Crystal record: La4Ag3Au (Pm)

La4Ag3Au was built from LaAu (Pnma) by replacing 75% of the Au by Ag in an ordered pattern.

Structure relaxed by r2SCAN in the program VASP. Relaxed separately: PBEsol (VASP) and the machine-learned potential SevenNet-l3i5.

Computing times, on virtual CPUs of a shared Intel Xeon server
Method | k-points | One run
r2SCAN (VASP) | 5×8×7 | 2.9 min on 12 CPUs
PBEsol (VASP) | 5×8×7 | 3.3 min on 6 CPUs
rMS-RPBEl (VASP) | 5×8×7 | 7.2 min on 4 CPUs
SevenNet-l3i5 | n/a | under 1 s on 1 CPU
One run is the wall time to compute the 8-atom cell from scratch, at fixed geometry with those k-points, plus any analysis of its bands, orbitals and charges, which differs between methods.

The density of states is a broadened average over interpolated bands, and can be 20% or more from the value at the Fermi level itself.

{"space_group": "Pm (No. 6)", "abc_angstrom": [5.966, 4.938, 7.692], "angles": [90, 90.15, 90], "sites": [["La", "1a", 0.8537, 0, 0.1794], ["La", "1b", 0.1348, 0.5, 0.8215], ["La", "1b", 0.3705, 0.5, 0.3145], ["La", "1a", 0.641, 0, 0.6897], ["Ag", "1a", 0.3526, 0, 0.0385], ["Au", "1b", 0.6362, 0.5, 0.9594], ["Ag", "1b", 0.8733, 0.5, 0.4626], ["Ag", "1a", 0.1379, 0, 0.5345]]}

Formation energy (eV/atom): r2SCAN gives −0.444, PBEsol gives −0.381, SevenNet-l3i5 gives −0.413
Volume per atom (Å³): r2SCAN gives 28.32, PBEsol gives 26.97, SevenNet-l3i5 gives 28.97
Bulk modulus (GPa): SevenNet-l3i5 gives 52
Density of states within 0.4 eV of E_F (states/eV per atom): r2SCAN gives 0.90, PBEsol gives 0.96

It has no band gap in r2SCAN.

At 0 K, SevenNet-l3i5 finds no imaginary vibration in a supercell of 64 atoms.